Relaxed structures from a DFT study of Ge on Sr's site in SrTiO3 (Pm-3m)

They can include metastable forms and reference structures, such as a clean host or a free molecule. Learned potentials proposed many of the starting structures, and made any amorphous part.

A periodic cell (GeO36Sr11Ti12, charge +2), relaxed in r2SCAN:
60
Lattice="3.9067 7.8133 3.9067 3.9067 3.9067 -7.8133 -3.9067 7.8133 -3.9067" pbc="T T T"
O 0.021 9.669 -9.611
O 2.016 11.707 -9.632
Sr 0.025 11.675 -7.868
O 1.732 13.773 -7.852
Ge 3.096 4.725 -7.82
O 2.079 9.652 -7.803
O 3.921 5.665 -6.41
O 3.921 13.641 -6.061
O 0.029 9.758 -6.015
O 1.952 11.718 -5.978
Ti 1.963 9.805 -5.919
Ti 1.871 13.664 -5.91
Ti 5.858 9.709 -5.785
Ti -1.895 9.756 -5.83
O 3.942 9.858 -5.761
O 0.054 5.792 -5.724
Ti 1.868 5.953 -5.744
O 2.042 7.791 -5.71
O -0.001 13.649 -5.728
O 1.942 15.609 -5.711
O 6.058 11.716 -5.32
O 2.15 5.653 -3.954
O 1.802 2.122 -3.887
Sr -0.029 3.94 -3.909
O -2.009 5.923 -3.908
Sr -0.015 7.808 -3.891
Sr 3.894 7.844 -3.87
O 5.923 9.442 -3.897
O -1.592 9.703 -3.899
O 1.851 9.871 -3.896
Sr 0.017 11.73 -3.923
Sr 3.813 11.722 -3.903
O 2.076 13.56 -3.908
O 5.689 13.845 -3.917
Sr 3.869 15.637 -3.924
O 6.087 11.713 -2.476
O 0.033 5.873 -2.062
O 1.992 7.798 -2.104
O 3.955 9.839 -2.063
O 0.01 13.591 -2.081
O 2.054 15.605 -2.103
Ti -2.016 5.934 -2.04
Ti -1.901 9.742 -2.042
Ti 5.873 9.706 -2.005
Ti 1.968 9.78 -2.007
Ti 1.875 13.715 -1.955
Ti 1.92 5.87 -1.883
O 1.906 3.884 -1.803
O 0.024 9.768 -1.754
O 1.972 11.689 -1.819
O 0.031 1.726 -1.426
Sr -0.034 7.794 -0.053
Sr -0.005 11.744 -0.054
Sr 0.001 3.994 -0.026
O 1.872 6.057 0.042
Sr 3.953 7.774 0.031
O 2.182 9.553 0.051
O 1.886 3.886 1.807
Ti 1.842 9.858 1.827
O 2.045 11.677 1.805

A periodic cell (GeO36Sr11Ti12), relaxed in r2SCAN:
60
Lattice="3.9067 7.8133 3.9067 3.9067 3.9067 -7.8133 -3.9067 7.8133 -3.9067" pbc="T T T"
Ti 1.905 13.621 -9.812
O 0.03 9.683 -9.706
O 1.963 11.737 -9.629
O 1.956 6.003 -7.787
O 1.981 9.708 -7.783
Sr -0.029 11.713 -7.842
O 2.006 13.743 -7.796
Sr 3.887 15.614 -7.829
Ti 1.985 5.839 -5.923
O -1.804 7.845 -5.913
Ti 1.895 9.751 -5.897
O 2.049 11.741 -5.889
O 0.02 13.63 -5.889
Ti 1.922 13.667 -5.901
O 1.997 3.94 -5.819
O 3.932 6.008 -5.771
O 1.894 7.842 -5.756
Ti -2.014 9.734 -5.824
O 3.942 9.725 -5.83
O 0.018 9.875 -5.845
O 3.935 13.726 -5.81
O 1.912 15.658 -5.822
O 5.925 11.733 -5.668
Ge 7.35 11.314 -4.321
O 1.981 2.012 -3.888
O 1.919 5.848 -3.887
O -1.834 5.887 -3.875
Sr -0.024 7.814 -3.925
Sr 3.863 7.804 -3.895
O -1.895 9.811 -3.882
O 1.978 9.853 -3.881
O 5.985 9.854 -3.883
Sr 0.001 11.704 -3.949
Sr 3.877 11.728 -3.921
O 1.896 13.648 -3.878
Sr 3.898 15.637 -3.913
O -1.871 3.917 -1.997
Ti 1.914 5.85 -2.007
Ti -2.002 5.902 -2.004
O 2.046 7.836 -1.98
Ti 1.912 9.762 -1.982
O 3.93 9.849 -1.951
O 3.919 13.622 -1.983
Ti 1.998 13.682 -1.967
O 1.92 3.938 -1.888
O 0.027 5.934 -1.879
O 0.017 9.714 -1.948
Ti 5.84 9.779 -1.896
O -1.825 11.75 -1.948
O 1.879 11.75 -1.872
O 0.021 13.866 -1.801
Sr -0.043 3.872 -0.052
O 2.028 5.945 0.035
Sr -0.029 7.829 -0.035
Sr 3.895 7.821 -0.022
O 1.942 9.697 0.036
Sr 3.9 11.728 -0.021
Ti 1.879 5.779 1.871
Ti 1.934 9.823 1.932
O 3.932 9.778 1.905

A periodic cell (GeO36Sr11Ti12, charge +1, atomic moments summing to 0.8 μB), relaxed in r2SCAN:
60
Lattice="3.9067 7.8133 3.9067 3.9067 3.9067 -7.8133 -3.9067 7.8133 -3.9067" pbc="T T T"
Ti 1.895 13.622 -9.81
O 1.928 11.743 -9.575
Sr -0.007 11.728 -7.854
O 1.981 6.167 -7.802
Sr 0.006 7.841 -7.829
O 1.973 9.638 -7.795
O 1.999 13.826 -7.788
O -1.767 7.86 -6.017
O 2.069 11.738 -5.957
Ti 1.973 5.923 -5.944
O 3.944 9.689 -5.856
Ti 1.892 9.765 -5.905
O 0.03 9.899 -5.862
O 0.026 13.599 -5.906
Ti 1.921 13.649 -5.89
Ti 5.844 13.745 -5.859
O 3.947 17.479 -5.874
O 3.945 6.059 -5.791
Ti -2.015 9.729 -5.798
O 3.927 13.756 -5.788
O 1.866 7.829 -5.674
O 1.866 15.664 -5.699
O 5.883 11.742 -5.432
Ge 7.062 11.206 -4.068
Sr 0.001 11.687 -3.957
O 1.999 2.19 -3.922
O 1.94 5.661 -3.935
O -1.784 5.972 -3.881
Sr -0.022 7.829 -3.912
Sr 3.892 7.819 -3.901
O -1.887 9.708 -3.891
O 5.949 9.669 -3.887
O 1.978 9.913 -3.887
Sr 3.793 11.745 -3.9
O 1.846 13.58 -3.852
O 6.134 11.732 -2.403
O 2.088 7.833 -2.094
O -1.773 11.75 -2.068
Ti 1.936 5.834 -2.024
Ti -1.994 5.908 -2.017
Ti 1.906 9.749 -1.976
O 3.948 13.54 -2.008
O 0.051 5.966 -1.889
O 0.025 9.675 -1.942
Ti 5.814 9.713 -1.851
O 3.946 9.941 -1.926
Ti 1.973 13.695 -1.931
O 1.91 3.945 -1.783
O 1.84 11.76 -1.803
O 0.007 13.953 -1.678
Sr -0.013 3.909 -0.059
O 2.052 6.066 0.048
Sr -0.025 7.818 -0.036
Sr 3.897 7.81 0.046
Sr -0.009 11.683 -0.015
Sr 3.864 11.737 0.009
O 1.937 9.583 0.051
Ti 1.876 5.751 1.849
O 2.057 11.733 1.814
O 3.94 9.748 1.899

A periodic cell (GeO36Sr11Ti12, charge +2), relaxed in r2SCAN:
60
Lattice="3.9067 7.8133 3.9067 3.9067 3.9067 -7.8133 -3.9067 7.8133 -3.9067" pbc="T T T"
O 2.002 7.792 -9.628
O 2.026 9.994 -7.91
Sr -0.014 11.737 -7.915
O 1.745 13.491 -7.894
Sr 3.901 7.927 -7.814
Sr 3.929 11.723 -7.786
Sr 3.887 15.653 -7.769
O 3.874 5.654 -6.418
O -0.044 9.706 -6.051
O 3.869 13.686 -6.052
O 1.998 7.799 -6.04
Ti -1.87 9.873 -6.01
O 1.895 15.597 -6.035
Ti 1.887 5.862 -5.926
Ti 1.997 9.809 -5.857
O 3.877 9.791 -5.826
Ti 1.919 13.717 -5.798
Ti 5.793 13.653 -5.78
O 1.84 3.88 -5.712
O -0.061 5.955 -5.727
O 5.751 7.794 -5.742
O 1.914 11.728 -5.747
O 3.849 17.494 -5.732
O -2.191 7.817 -5.351
O 2.13 5.974 -3.999
O 1.829 9.671 -3.953
Sr 0.093 7.826 -3.918
Sr 3.882 7.876 -3.889
Ge -3.101 8.648 -3.925
O 5.883 9.848 -3.933
O -1.779 9.943 -3.933
Sr 0.032 11.749 -3.918
Sr 3.867 11.69 -3.906
O 5.485 13.573 -3.933
O 2.018 13.87 -3.894
Sr 3.925 15.626 -3.946
O -2.174 7.814 -2.511
O 1.863 3.891 -2.154
O -0.041 5.938 -2.112
O 3.869 9.745 -2.085
O 1.951 11.714 -2.121
O -0.044 13.574 -2.101
Ti -1.969 5.825 -1.998
Ti 1.957 5.917 -1.962
Ti 5.893 9.823 -2.045
O 3.869 5.837 -1.865
O 1.937 7.82 -1.887
Ti 2.02 9.786 -1.9
Ti -1.856 9.887 -1.858
Ti 1.9 13.63 -1.862
O -0.029 9.747 -1.79
O -0.022 1.777 -1.429
O 1.848 5.754 -0.052
Sr 3.864 7.786 0.024
O 5.65 9.561 0.025
O 2.136 9.873 0.018
Sr 3.887 11.763 -0.035
O 1.849 13.346 -0.02
O 1.889 7.808 1.78
Ti 1.998 5.945 1.974

A periodic cell (GeO36Sr11Ti12, charge +1, atomic moments summing to 0.8 μB), relaxed in r2SCAN:
60
Lattice="3.9067 7.8133 3.9067 3.9067 3.9067 -7.8133 -3.9067 7.8133 -3.9067" pbc="T T T"
O 2.025 11.714 -9.669
O 0.023 9.682 -9.629
Sr 0.017 11.701 -7.889
O 1.758 13.783 -7.878
O 2.096 9.668 -7.843
O 3.928 5.742 -6.317
O 0.03 9.771 -6.062
O 3.926 13.668 -6.059
O 1.96 11.728 -6.004
Ti 1.958 9.812 -5.947
Ti 1.889 13.689 -5.902
O 0.052 5.823 -5.768
Ti 1.892 5.932 -5.795
O 2.02 7.802 -5.782
Ti -1.916 9.752 -5.844
O 3.933 9.829 -5.779
Ti 5.862 9.76 -5.808
O 0.006 13.67 -5.75
O 1.95 15.62 -5.752
O 5.988 11.724 -5.508
O 2.144 5.702 -3.973
Sr -0.02 7.817 -3.924
Sr 3.9 7.852 -3.907
O 5.927 9.502 -3.93
O -1.631 9.711 -3.944
O 1.834 9.867 -3.938
Sr 0.009 11.736 -3.941
Sr 3.845 11.731 -3.928
Ge 7.166 12.404 -3.95
O 2.088 13.566 -3.942
O 5.775 13.739 -3.944
Sr 3.896 15.624 -3.943
O 6.006 11.719 -2.345
O 0.035 5.871 -2.105
O 1.982 7.815 -2.123
O 3.935 9.813 -2.105
O 0.017 13.607 -2.124
O 2.049 15.617 -2.138
Ti -2.01 5.946 -2.049
Ti -1.928 9.773 -2.037
Ti 1.962 9.781 -2.034
Ti 5.871 9.76 -1.995
Ti 1.884 13.715 -1.968
O 1.933 3.904 -1.857
Ti 1.923 5.868 -1.917
O 1.977 11.706 -1.871
O 0.025 9.783 -1.796
O 0.024 1.821 -1.585
Sr -0.034 7.816 -0.064
Sr -0.01 11.76 -0.064
Sr 0.005 3.979 -0.042
O 1.855 6.044 -0.003
Sr 3.941 7.798 0.01
O 2.162 9.599 0.007
O 5.701 9.934 -0.027
Sr 3.877 11.755 -0.031
O 1.914 13.709 -0.03
O 1.918 3.895 1.789
Ti 1.875 9.846 1.82
O 2.026 11.692 1.821

A periodic cell (GeO36Sr11Ti12, charge +1, atomic moments summing to 0.8 μB), relaxed in r2SCAN:
60
Lattice="3.9067 7.8133 3.9067 3.9067 3.9067 -7.8133 -3.9067 7.8133 -3.9067" pbc="T T T"
Ti 1.884 9.823 -9.816
Ti 1.889 13.628 -9.804
O 2.094 7.777 -9.579
O 0.031 9.645 -9.606
O 2.036 15.667 -9.552
Sr 3.897 7.76 -7.812
O 2.068 9.876 -7.788
Sr 0.007 11.719 -7.811
Sr 3.867 11.727 -7.841
O 1.917 13.552 -7.791
Sr 3.874 15.693 -7.835
O 1.899 7.779 -6.033
O 1.904 15.664 -6.043
Ti 1.929 9.748 -5.917
O 0.006 9.86 -5.946
Ti 1.898 13.688 -5.897
O 3.941 13.751 -5.89
Ti 1.939 5.818 -5.816
O 3.935 5.983 -5.84
O -1.746 7.801 -5.771
Ti -1.944 9.721 -5.834
O -0.008 13.604 -5.804
O 3.929 9.716 -5.716
O 2.022 11.721 -5.746
O 2.023 3.905 -5.557
Ge 7.062 11.846 -4.468
O 1.985 6.01 -3.883
Sr -0.043 7.807 -3.9
Sr 3.859 7.795 -3.891
O 1.857 9.629 -3.904
O -1.809 9.935 -3.872
O 6.093 10.218 -3.901
Sr 0.021 11.724 -3.933
Sr 3.798 11.726 -3.9
O 5.926 13.263 -3.89
O 2 13.803 -3.913
Sr 3.854 15.635 -3.894
O 1.82 3.871 -2.06
O 3.942 9.834 -2.082
O 1.897 11.729 -2.075
Ti 1.883 5.844 -1.973
O 0.01 5.936 -1.989
O -1.95 7.816 -1.988
Ti 1.895 9.769 -2.008
Ti 1.913 13.719 -1.955
O 0.019 13.791 -2.003
Ti 5.842 9.822 -1.909
O 3.956 13.582 -1.949
O 2.016 7.814 -1.804
O 0.022 9.732 -1.832
Sr 3.893 7.807 -0.051
O 1.88 5.714 0.027
O 5.733 9.614 0.029
O 2.096 9.91 0.02
Sr 3.897 11.758 -0.047
O 1.965 13.504 0.023
O 1.981 7.815 1.848
Ti 1.871 9.879 1.842
Ti 1.892 5.769 1.884
O 3.909 9.456 2.188

A periodic cell (GeO36Sr11Ti12), relaxed in r2SCAN:
60
Lattice="3.9067 7.8133 3.9067 3.9067 3.9067 -7.8133 -3.9067 7.8133 -3.9067" pbc="T T T"
O 1.87 11.725 -9.626
Sr 3.844 7.791 -7.868
Sr -0.061 11.723 -7.903
Sr 3.847 11.718 -7.869
Sr 3.837 15.662 -7.864
O 1.894 6.023 -7.816
O 1.96 9.658 -7.824
O 1.925 13.793 -7.821
Ti 1.939 5.836 -5.951
O 2.078 11.732 -5.958
O 2.008 3.914 -5.893
O 3.9 6.058 -5.85
O -1.734 7.823 -5.935
O 3.901 9.648 -5.872
Ti 5.775 9.699 -5.932
Ti -1.972 9.756 -5.908
Ti 1.889 9.752 -5.936
O -0.017 9.948 -5.931
O -0.026 13.528 -5.879
Ti 1.875 13.675 -5.934
Ti 5.768 13.743 -5.931
O 3.899 13.796 -5.891
O 1.793 7.835 -5.761
O 1.812 15.622 -5.773
O 3.896 17.415 -5.813
O 5.785 11.722 -5.617
Sr -0.03 11.706 -3.979
Sr 3.855 15.634 -3.953
O 1.874 2.029 -3.893
O 1.924 5.784 -3.916
O -1.894 5.884 -3.903
Sr -0.049 7.813 -3.937
Sr 3.835 7.807 -3.933
O 5.812 9.624 -3.907
O -1.868 9.754 -3.905
O 1.907 9.879 -3.92
Sr 3.838 11.727 -3.944
O 1.907 13.593 -3.897
O -1.779 3.883 -2.053
O 2.059 7.82 -2.056
O -1.768 11.75 -2.053
Ti -2.039 5.912 -2.043
Ti 1.875 5.857 -2.022
Ti -2.026 9.72 -2.042
Ti 1.886 9.775 -2.015
Ti 5.818 9.79 -2.032
O 3.876 9.902 -1.988
O 3.891 13.538 -1.982
Ti 1.954 13.701 -1.993
O 1.745 3.896 -1.88
O -0.008 6.002 -1.949
O -0.008 9.642 -1.916
O 1.762 11.744 -1.873
O -0.011 14.018 -1.888
Sr 3.873 7.826 -0.118
Sr 3.878 11.737 -0.086
O 1.959 5.99 0.006
O 1.968 9.648 0.012
O 3.892 9.439 2.037
Ge 3.58 7.808 3.254

A periodic cell (GeO36Sr11Ti12), relaxed in r2SCAN:
60
Lattice="3.9067 7.8133 3.9067 3.9067 3.9067 -7.8133 -3.9067 7.8133 -3.9067" pbc="T T T"
O 1.93 7.806 -9.672
Ti 1.987 13.741 -9.701
O -0.04 9.719 -9.638
Sr -0.004 11.738 -7.87
O 1.794 13.567 -7.852
Sr 0.014 7.82 -7.833
O 2.025 9.906 -7.847
Sr 3.913 15.664 -7.795
O 3.868 5.807 -6.074
O 1.94 7.82 -5.988
Ti -1.924 9.815 -5.975
O -0.041 9.759 -5.977
O 3.868 13.679 -6.021
O 1.915 15.623 -5.988
Ti 1.945 5.848 -5.893
Ti 1.986 9.778 -5.867
O -0.039 5.895 -5.756
O 5.793 7.8 -5.826
O 3.872 9.78 -5.798
O 1.908 11.733 -5.772
Ti 1.952 13.697 -5.821
Ti 5.857 13.681 -5.833
O 1.848 3.897 -5.737
O -2.024 7.813 -5.716
Sr -0.01 3.934 -3.918
O 2.063 5.964 -3.936
Sr 0.035 7.825 -3.921
Sr 3.902 7.847 -3.912
Ge -3.408 8.337 -3.901
O -1.992 9.744 -3.934
O 1.833 9.673 -3.934
O 5.871 9.795 -3.935
Sr -0.001 11.72 -3.929
Sr 3.913 11.719 -3.917
O 5.627 13.614 -3.927
O 2.048 13.798 -3.922
O -2.007 7.812 -2.154
O 1.927 3.901 -2.063
O -0.031 5.868 -2.084
O 3.871 9.745 -2.074
O 1.946 11.72 -2.103
O -0.033 13.599 -2.123
Ti -1.964 5.883 -1.98
Ti 1.954 5.896 -1.955
Ti 1.99 9.795 -1.95
Ti 5.905 9.806 -2.037
O 3.875 5.874 -1.856
O 1.904 7.82 -1.878
O -0.04 9.793 -1.882
Ti 1.939 13.691 -1.917
O -0.036 1.935 -1.804
Sr -0.001 3.962 -0.01
O 1.827 5.774 -0.029
Sr 0.004 7.823 0
Sr 3.9 7.824 0.011
O 5.708 9.65 -0.012
O 2.043 9.884 -0.02
O 1.867 13.486 -0.022
O 1.88 7.812 1.782
Ti 2.003 5.935 1.957

A periodic cell (GeO36Sr11Ti12, charge +1, atomic moments summing to 0.8 μB), relaxed in r2SCAN:
60
Lattice="3.9067 7.8133 3.9067 3.9067 3.9067 -7.8133 -3.9067 7.8133 -3.9067" pbc="T T T"
Ti 2.022 13.767 -9.689
O 1.969 7.802 -9.642
O -0.049 9.692 -9.633
O 2.029 9.973 -7.888
Sr -0.011 11.735 -7.892
O 1.754 13.511 -7.881
Sr 0.019 7.818 -7.837
Sr 3.922 11.732 -7.795
Sr 3.892 15.65 -7.782
O 3.873 5.73 -6.288
O 1.972 7.812 -6.03
O -0.044 9.734 -6.023
Ti -1.895 9.845 -5.985
O 3.864 13.685 -6.046
O 1.901 15.606 -6.023
Ti 1.922 5.86 -5.908
Ti 1.993 9.797 -5.855
O 5.769 7.796 -5.781
O 3.874 9.788 -5.813
Ti 1.939 13.71 -5.808
Ti 5.828 13.665 -5.791
O 1.846 3.885 -5.718
O -0.051 5.924 -5.737
O 1.908 11.729 -5.748
O -2.113 7.817 -5.496
O 2.116 5.977 -3.982
Sr -0.014 3.949 -3.929
Sr 0.063 7.826 -3.92
Sr 3.898 7.867 -3.896
Ge -3.251 8.492 -3.922
O 1.828 9.662 -3.947
O 5.878 9.824 -3.935
O -1.88 9.851 -3.933
Sr 0.012 11.728 -3.919
Sr 3.881 11.705 -3.906
O 5.535 13.586 -3.933
O 2.034 13.853 -3.906
O -2.099 7.819 -2.378
O 1.887 3.894 -2.121
O -0.033 5.911 -2.109
O 3.873 9.747 -2.087
O 1.945 11.715 -2.122
O -0.042 13.585 -2.116
Ti -1.962 5.861 -1.988
Ti 1.961 5.911 -1.955
Ti 5.901 9.818 -2.037
O 3.871 5.848 -1.857
O 1.926 7.821 -1.881
Ti 2.012 9.796 -1.914
Ti 1.918 13.664 -1.88
O -0.031 9.762 -1.83
O -0.027 1.847 -1.577
Sr 0 3.995 -0.001
O 1.838 5.76 -0.046
Sr 3.884 7.801 0.022
O 5.666 9.589 0.013
O 2.108 9.883 0.003
O 1.851 13.395 -0.022
O 1.885 7.809 1.773
Ti 2 5.939 1.974

A periodic cell (GeO78Sr25Ti26, charge +2), relaxed in r2SCAN:
130
Lattice="11.72 3.9067 0 0 11.72 -3.9067 3.9067 0 11.72" pbc="T T T"
O 1.781 11.726 -2.506
O 7.808 13.678 -2.066
Ti 1.956 9.752 -2
Ti 9.78 9.795 -1.967
O 3.892 9.876 -2.03
O 9.731 11.704 -2.022
Ti 9.837 13.73 -2.012
O 7.828 9.706 -1.907
Ti 5.875 9.788 -1.938
O 5.904 11.734 -1.888
O 11.712 13.588 -1.856
O 2.018 7.826 -1.753
O 2.026 10.028 -0.072
Ge 0.851 0.843 -0.011
O 2.162 2.164 -0.013
Sr 7.827 3.891 -0.01
Sr 3.989 3.978 -0.011
O 1.921 5.687 -0.011
O 9.426 5.843 -0.01
O 5.997 5.954 -0.001
Sr 3.957 7.857 0.005
Sr 7.81 7.865 0.006
Sr 11.719 7.925 -0.008
O 5.818 9.704 -0.002
O 9.834 9.815 -0.007
Sr 3.981 11.701 0.045
Sr 7.851 11.718 -0.026
Sr 11.703 11.739 -0.005
O 9.663 13.613 -0.006
O 11.736 5.677 1.401
O 1.996 7.837 1.756
O 5.919 11.739 1.829
O 11.733 13.664 1.835
Ti 5.952 1.971 1.931
O 5.862 3.919 1.868
Ti 1.974 5.949 1.929
O 3.922 5.852 1.86
Ti 9.739 5.85 1.901
O 9.888 7.793 1.891
O 7.838 9.724 1.906
Ti 1.956 9.824 1.943
Ti 9.774 13.685 1.917
O 9.705 3.899 2.048
Ti 5.878 5.883 1.961
O 3.923 9.8 1.996
Ti 5.879 9.797 1.999
Ti 9.793 9.774 1.952
O 11.746 9.82 1.994
O 9.753 11.728 1.999
O 3.896 1.904 2.133
Ti 2.074 2.078 2.088
O 1.909 3.898 2.126
O 7.835 5.903 2.126
O 5.853 7.836 2.076
Sr 7.891 11.711 3.845
O 1.74 1.762 3.855
O 6 2.072 3.913
Sr 7.844 3.921 3.901
Sr 11.69 3.866 3.875
Sr 3.96 3.977 3.946
O 5.78 5.747 3.906
O 10.033 5.926 3.856
O 2.039 5.995 3.877
Sr 3.917 7.838 3.902
Sr 7.848 7.843 3.905
O 9.728 9.725 3.898
O 5.923 10.002 3.936
Sr 3.871 11.672 3.948
Sr 11.742 11.754 3.9
O 13.605 13.575 3.871
O 9.886 13.752 3.893
Sr 11.726 7.894 3.958
O 3.918 1.953 5.666
O 7.852 5.848 5.718
O 5.919 7.827 5.664
O 13.717 7.819 5.724
O 3.904 9.694 5.745
Ti 5.873 1.96 5.807
O 9.809 3.927 5.778
Ti 5.894 5.88 5.845
Ti 9.821 5.883 5.828
O 11.731 9.758 5.787
Ti 13.689 9.824 5.839
O 9.796 11.741 5.794
Ti 9.856 13.692 5.824
O 3.932 5.902 5.923
Ti 13.71 5.889 5.942
O 9.737 7.838 5.884
Ti 5.858 9.721 5.932
Ti 9.779 9.798 5.856
O 7.795 9.875 5.912
O 13.648 11.724 5.922
O 11.719 13.679 5.937
Ti 13.743 13.73 5.889
O 7.813 1.996 6.006
O 5.86 3.914 6.011
O 13.675 3.93 5.977
O 11.76 5.916 6.027
O 5.688 11.727 6.395
Sr 7.892 3.978 7.748
O 5.636 1.751 7.848
Sr 11.723 3.916 7.793
Sr 3.896 4.006 7.761
O 9.671 5.825 7.791
O 5.973 6.035 7.805
O 13.937 5.954 7.831
Sr 3.871 7.825 7.799
Sr 7.877 7.826 7.792
Sr 11.729 7.857 7.814
O 5.843 9.412 7.809
O 13.63 9.688 7.798
O 9.835 9.836 7.804
Sr 7.938 11.73 7.806
Sr 11.76 11.727 7.8
O 13.701 13.694 7.799
O 7.793 1.917 9.574
Ti 5.976 2.082 9.62
O 5.805 3.902 9.561
O 13.603 3.904 9.623
O 11.73 5.914 9.576
O 3.938 5.918 9.696
Ti 9.781 5.887 9.742
O 9.708 7.831 9.698
O 9.776 3.924 9.818
O 7.823 5.827 9.841
Ti 5.884 5.938 9.761
Ti 13.633 5.863 9.846
O 13.796 7.786 9.822
O 3.918 1.77 10.3
O 9.641 1.923 11.712

A periodic cell (GeO78Sr25Ti26), relaxed in r2SCAN:
130
Lattice="11.72 3.9067 0 0 11.72 -3.9067 3.9067 0 11.72" pbc="T T T"
O 1.973 7.811 -1.954
Ti 1.906 9.78 -2.012
Ti 5.827 9.763 -1.955
O 7.812 9.763 -1.975
Ti 9.746 9.787 -1.964
O 5.871 11.72 -1.961
O 9.743 11.733 -1.988
O 7.827 13.668 -2.008
O 5.878 7.806 -1.95
O 3.918 9.758 -1.922
O 11.71 9.78 -1.943
O 2.012 11.721 -1.868
O 11.731 13.614 -1.876
Ti 9.751 13.685 -1.908
O 2.024 2.011 0.004
Sr 3.888 3.91 0.002
Sr 7.78 3.908 0
O 1.956 5.877 0.004
O 5.865 5.853 -0.005
O 9.717 5.953 0.011
Sr 3.897 7.804 -0.024
Sr 7.8 7.819 -0.001
Sr 11.714 7.786 -0.008
O 1.965 9.732 0.008
O 5.88 9.777 0.006
O 9.741 9.767 -0.009
Sr 3.905 11.72 -0.018
Sr 7.796 11.716 0.007
Sr 11.719 11.699 -0.005
O 9.747 13.665 0.002
Ti 1.904 1.903 1.904
Ti 1.953 5.825 1.946
Ti 9.788 5.826 1.903
Ti 5.874 5.86 1.943
O 5.868 7.819 1.943
Ti 1.948 9.746 1.878
Ti 9.761 9.74 1.948
O 3.901 9.752 1.947
Ti 5.851 9.766 1.947
O 11.716 9.753 1.941
O 1.968 11.715 1.926
O 9.783 11.724 1.945
O 3.916 1.954 1.97
Ti 5.829 1.952 1.955
O 1.976 3.912 1.96
O 5.863 3.908 1.96
O 9.721 3.922 2.024
O 3.905 5.883 1.959
O 7.809 5.867 1.96
O 11.722 5.937 2.018
O 1.928 7.817 1.998
O 9.74 7.829 1.975
O 7.803 9.791 1.988
O 5.837 11.723 1.969
O 7.815 13.656 1.967
Ti 9.76 13.666 1.97
O 11.72 13.701 1.952
O 5.887 1.945 3.904
O 1.963 1.985 3.917
Sr 3.902 3.883 3.882
Sr 7.801 3.916 3.907
Sr 11.708 3.909 3.856
O 5.855 5.874 3.904
O 9.748 5.881 3.917
Sr 3.918 7.774 3.858
Sr 7.828 7.799 3.883
Sr 11.71 7.795 3.888
O 5.798 9.749 3.919
O 9.786 9.786 3.91
O 13.658 9.758 3.92
Sr 3.902 11.723 3.876
Sr 7.809 11.721 3.893
Sr 11.678 11.672 3.855
O 9.794 13.664 3.909
O 13.693 13.724 3.923
O 5.879 3.915 5.844
Ti 13.667 5.829 5.823
Ti 5.854 5.863 5.849
Ti 9.759 5.861 5.828
O 5.777 7.829 5.848
O 7.814 9.728 5.828
Ti 5.9 9.769 5.847
O 5.957 11.735 5.801
Ti 13.578 13.58 5.762
O 3.904 1.981 5.868
Ti 5.857 1.956 5.874
O 9.739 3.908 5.858
O 3.896 5.829 5.85
O 11.717 5.836 5.854
O 7.799 5.911 5.865
O 9.804 7.823 5.865
O 13.64 7.81 5.906
Ti 13.678 9.711 5.857
Ti 9.78 9.762 5.855
O 11.724 9.814 5.873
O 9.743 11.725 5.867
O 13.727 11.735 5.868
Ti 9.694 13.674 5.868
O 11.736 13.672 5.894
O 3.909 9.915 5.985
Ge 15.18 15.195 7.38
O 5.87 1.98 7.81
Sr 3.917 3.905 7.812
Sr 7.789 3.911 7.817
Sr 11.678 3.925 7.768
O 13.656 5.789 7.825
O 5.845 5.868 7.805
O 9.768 5.861 7.812
Sr 3.909 7.794 7.816
Sr 7.814 7.801 7.82
Sr 11.7 7.804 7.806
O 5.947 9.725 7.821
O 9.747 9.771 7.81
O 13.679 9.79 7.808
Sr 7.768 11.718 7.82
Sr 11.668 11.695 7.833
O 13.803 13.789 7.817
O 3.915 2.015 9.714
O 7.822 1.993 9.746
Ti 13.658 5.906 9.749
O 13.666 7.818 9.727
Ti 5.8 1.922 9.791
O 5.862 3.921 9.767
O 9.791 3.902 9.756
O 7.819 5.849 9.76
O 11.732 5.826 9.754
Ti 5.848 5.855 9.764
Ti 9.754 5.851 9.753
O 13.781 3.91 9.912
O 9.752 1.958 11.715
